Crystal record: Gd3La5Ir2Pb2 (F-43m)

The starting structure is that of MgLa4Ir (F-43m), with the La on one of its sites replaced by Gd, and Mg replaced by Pb.

VASP relaxed the atoms and the lattice in PBE+U, with PBE PAW potentials (La, Gd, Ir, Pb_d), a 520 eV cutoff, Gaussian smearing of 0.1 eV, U = 6 eV on Gd f and 3×3×3 k-points along the computed cell's own vectors. The spins are collinear and spin–orbit coupling is left out, so no moment has an orbital part. An atom's moment is the part within a sphere round it, so the atoms' moments needn't add up to the cell's. In a test, a search of spin orders like the one below ended with antiparallel spins for three in four known antiferromagnets, and with parallel ones for seven in eight ferromagnets.

Computing times, on virtual CPUs of a shared Intel Xeon server
Method | k-points | Work | Runs | Total CPU time
PBE+U (VASP) | 3×3×3 | 1 cell of 24 atoms, relaxed | 7 | 55 h
A total includes any relaxation, mostly from another method's geometry, and further runs for band edges, spin states, other properties or references, whose cells and meshes can differ.

The PBE+U formation energy is against the pure elements, each relaxed by the same method, and has no fitted corrections. In a test on known compounds, such values lay typically 0.05 eV per atom from measured enthalpies, and over 0.18 in one case of ten. It doesn't show whether the crystal is stable against other compounds.

The crystal is cubic (F-43m). Its 24-atom cell in POSCAR format:
Gd3La5Ir2Pb2
1.0
0 7.1462 7.1462
7.1462 0 7.1462
7.1462 7.1462 0
La Gd Ir Pb
10 6 4 4
Direct
0.3022 0.6978 0.3022
0.6978 0.3022 0.6978
0.6978 0.6978 0.3022
0.2958 0.9014 0.9014
0.9014 0.9014 0.2958
0.9014 0.9014 0.9014
0.3022 0.6978 0.6978
0.9014 0.2958 0.9014
0.6978 0.3022 0.3022
0.3022 0.3022 0.6978
0.4349 0.4349 0.0651
0.0651 0.4349 0.0651
0.0651 0.4349 0.4349
0.4349 0.0651 0.0651
0.0651 0.0651 0.4349
0.4349 0.0651 0.4349
0.6718 0.1094 0.1094
0.1094 0.1094 0.6718
0.1094 0.6718 0.1094
0.1094 0.1094 0.1094
0.6622 0.6622 0.6622
0.0135 0.6622 0.6622
0.6622 0.6622 0.0135
0.6622 0.0135 0.6622

Spin moments in μB, in the same order of atoms:
PBE+U: 0.03 −0.03 −0.01 0.00 0.00 0.00 0.01 0.00 0.01 −0.01 6.96 6.97 −6.96 −6.96 6.96 −6.97 0.02 0.02 −0.02 −0.02 0.01 −0.01 −0.01 0.01

Property | Method and value
Net spin moment of the 24-atom cell | PBE+U gives 0.00 μB
Formation energy | PBE+U gives −0.522 eV/atom
Volume | PBE+U gives 30.41 Å³ per atom

In PBE+U the state given has antiparallel spins that cancel, and no gap or one of under 0.1 eV. Its spins started with sizes of 7 μB on Gd. The crystal was first relaxed from a start with parallel spins, and two other patterns of signs were then tried at that geometry. The lower lay 4 meV per atom of Gd below the first state, so it was relaxed in its turn and is the one given. The first had parallel spins, with a net moment of 43.50 μB for this cell. So small a difference leaves the true order open. The relaxation kept the symmetry of the atoms and their starting spins. Any distortions of under 0.02 Å were then averaged out.